Relaxed structures: GeSiO4

One point defect at a time was put into GeSiO4: Ge vacancy; Si-on-Ge antisite. The perfect cell has 48 atoms. Its lattice was held, and the atoms relaxed.

A neutral Ge vacancy in GeSiO4 (I41md), 48-atom cell, spin-polarized, relaxed in PBEsol (VASP):
{"group": "Fmm2", "cell": {"a": 12.192, "b": 12.192, "c": 11.152}, "sites": [["Ge", "4a", 0, 0, 0.7502], ["Ge", "8b", 0.25, 0.25, 0], ["Ge", "8c", 0, 0.2457, 0.3716], ["Ge", "8d", 0.2492, 0, 0.1273], ["O", "8c", 0, 0.1525, 0.5055], ["O", "8c", 0, 0.1527, 0.24], ["O", "8c", 0, 0.1534, 0.7437], ["O", "8c", 0, 0.1534, 0.0041], ["O", "8d", 0.0963, 0, 0.6197], ["O", "8d", 0.098, 0, 0.1138], ["O", "8d", 0.0981, 0, 0.8803], ["O", "8d", 0.1035, 0, 0.3908], ["O", "16e", 0.1527, 0.2499, 0.6309], ["O", "16e", 0.1543, 0.249, 0.3689], ["O", "16e", 0.2483, 0.0965, 0.9952], ["O", "16e", 0.2495, 0.0982, 0.7563], ["Si", "4a", 0, 0, 0.0034], ["Si", "4a", 0, 0, 0.4952], ["Si", "8b", 0.25, 0.25, 0.2505], ["Si", "8c", 0, 0.2489, 0.1252], ["Si", "8d", 0.2476, 0, 0.3752]]}

A neutral Si-on-Ge antisite in GeSiO4 (I41md), 48-atom cell, relaxed in PBEsol (VASP):
{"group": "Fmm2", "cell": {"a": 12.192, "b": 12.192, "c": 11.152}, "sites": [["Ge", "4a", 0, 0, 0.7498], ["Ge", "8b", 0.25, 0.25, 0], ["Ge", "8c", 0, 0.2479, 0.3745], ["Ge", "8d", 0.2492, 0, 0.1254], ["O", "8c", 0, 0.1487, 0.2445], ["O", "8c", 0, 0.1522, 0.0058], ["O", "8c", 0, 0.1526, 0.5058], ["O", "8c", 0, 0.1561, 0.7441], ["O", "8d", 0.0936, 0, 0.1255], ["O", "8d", 0.0949, 0, 0.3742], ["O", "8d", 0.0958, 0, 0.6183], ["O", "8d", 0.0973, 0, 0.8815], ["O", "16e", 0.1525, 0.2489, 0.1309], ["O", "16e", 0.1541, 0.2494, 0.3692], ["O", "16e", 0.2487, 0.0977, 0.7557], ["O", "16e", 0.2497, 0.0955, 0.494], ["Si", "4a", 0, 0, 0.0026], ["Si", "4a", 0, 0, 0.2497], ["Si", "4a", 0, 0, 0.498], ["Si", "8b", 0.25, 0.25, 0.2504], ["Si", "8c", 0, 0.2477, 0.1259], ["Si", "8d", 0.2496, 0, 0.3746]]}
